Relaxed structures: V2S3

In V2S3, every V atom was replaced by Ti, Ga or In. Each began in the structure of V2S3, and the atoms and the lattice relaxed within its symmetry.

Ti2S3 (R-3c), relaxed in r2SCAN (VASP):
{"group": "R-3c", "cell": {"a": 6.05, "c": 16.89}, "sites": [["S", "18e", 0, 0.3284, 0.25], ["Ti", "12c", 0, 0, 0.1655]]}

Ti2S3 (R-3c), relaxed in PBEsol (VASP):
{"group": "R-3c", "cell": {"a": 5.943, "c": 16.838}, "sites": [["S", "18e", 0, 0.332, 0.75], ["Ti", "12c", 0, 0, 0.1656]]}

Ga2S3 (R-3c), relaxed in r2SCAN (VASP):
{"group": "R-3c", "cell": {"a": 6.147, "c": 16.667}, "sites": [["Ga", "12c", 0, 0, 0.1458], ["S", "18e", 0, 0.3024, 0.75]]}

In2S3 (R-3c), relaxed in r2SCAN (VASP):
{"group": "R-3c", "cell": {"a": 6.602, "c": 17.73}, "sites": [["In", "12c", 0, 0, 0.1454], ["S", "18e", 0, 0.2996, 0.25]]}

Ti2S3 (R-3c), held on the lattice of V2S3, relaxed in r2SCAN (VASP):
{"group": "R-3c", "cell": {"a": 5.687, "c": 16.666}, "sites": [["S", "18e", 0, 0.3395, 0.25], ["Ti", "12c", 0, 0, 0.167]]}

Ti2S3 (R-3c), held on the lattice of V2S3, relaxed in PBEsol (VASP):
{"group": "R-3c", "cell": {"a": 5.578, "c": 16.662}, "sites": [["S", "18e", 0, 0.345, 0.25], ["Ti", "12c", 0, 0, 0.1684]]}
